Computed properties of ScPt2Zn (P4/mmm)

The starting structure is a calculated one from the Alexandria database (agm003186688).

We optimised the atoms and lattice with plane-wave r2SCAN in our DFT code, keeping the symmetry. For comparison we relaxed it with the hybrid HSE06 (our DFT code).

Computing times, on virtual CPUs of a shared AMD EPYC server
Method | k-points | One run
r2SCAN (our DFT code) | 11×11×6 | 31 s on 1 CPU
r2SCAN (VASP) | 11×11×6 | not given
MS-PBEl (VASP) | 11×11×6 | not given
r2SCAN+SOC (our DFT code) | 11×11×6 | 40 s on 1 CPU
HSE06 (our DFT code) | 10×10×6 | 32 s on 4 CPUs
One run is the wall time to compute the 4-atom cell from scratch, at fixed geometry with those k-points, plus any analysis of its bands, orbitals and charges, which differs between methods.

The plasma energy is the unscreened one, from the bands' slopes on the Fermi surface, which was sampled on a fine grid of its own, and not on the k-mesh. It is not the plasmon's energy, which is shifted by transitions between bands. Among metals that have been measured, Drude fits to optical data mostly come within 10% of such values for simple and noble metals. They are up to about 40% lower for transition metals and their compounds, and lower still for strongly correlated ones. The mean over directions is a root mean square, and can be far from the value in any one direction: here the values in the basal plane and along c differ by a factor of up to 2.6. Spin-orbit coupling can matter with Pt: in tests on metals with 5d elements, it lowered the plasma energy by 5% typically and 17% at most. The product ρλ of resistivity and mean free path follows from the Fermi surface alone, which was sampled on a fine grid of its own, and not on the k-mesh. It assumes one mean free path λ for all electrons, and gives neither ρ nor λ by itself. The smaller it is, the less resistivity a thin film's or wire's surfaces add. As a guide to real films it is rough: among metals that have been measured, fits to resistivity against thickness match it for some, and are larger for most, at times tenfold. The mean over directions is a harmonic one, and can be far from the value in any one direction: here the values in the basal plane and along c differ by a factor of up to 5.0. Spin-orbit coupling can matter with Pt: in tests on W and Pt, it raised ρλ by 10 to 25%. HSE06 tends to make a metal's bands too wide and its moments too large, so a GGA is often nearer to measurement.

The crystal is tetragonal (P4/mmm). Its primitive cell in POSCAR format:
ScPt2Zn
1.0
3.3274 0 0
0 3.3274 0
0 0 5.7448
Sc Zn Pt
1 1 2
Direct
0 0 0
0 0 0.5
0.5 0.5 0.2615
0.5 0.5 0.7385

Formation energy (eV/atom): r2SCAN gives −1.041, HSE06 gives −1.131
Volume per atom (Å³): r2SCAN gives 15.90, HSE06 gives 15.95
Drude plasma energy (mean over directions), in eV: r2SCAN gives 5.56
Resistivity times mean free path, ρλ (mean over directions), in 10⁻¹⁶ Ω m²: r2SCAN gives 14.1

It has no band gap in r2SCAN. It has none in HSE06 either.

At 0 K, PBEsol in our DFT code finds an imaginary vibration in a supercell of 128 atoms, which may only come from too few k-points, though HSE06 finds no imaginary vibration at the zone centre.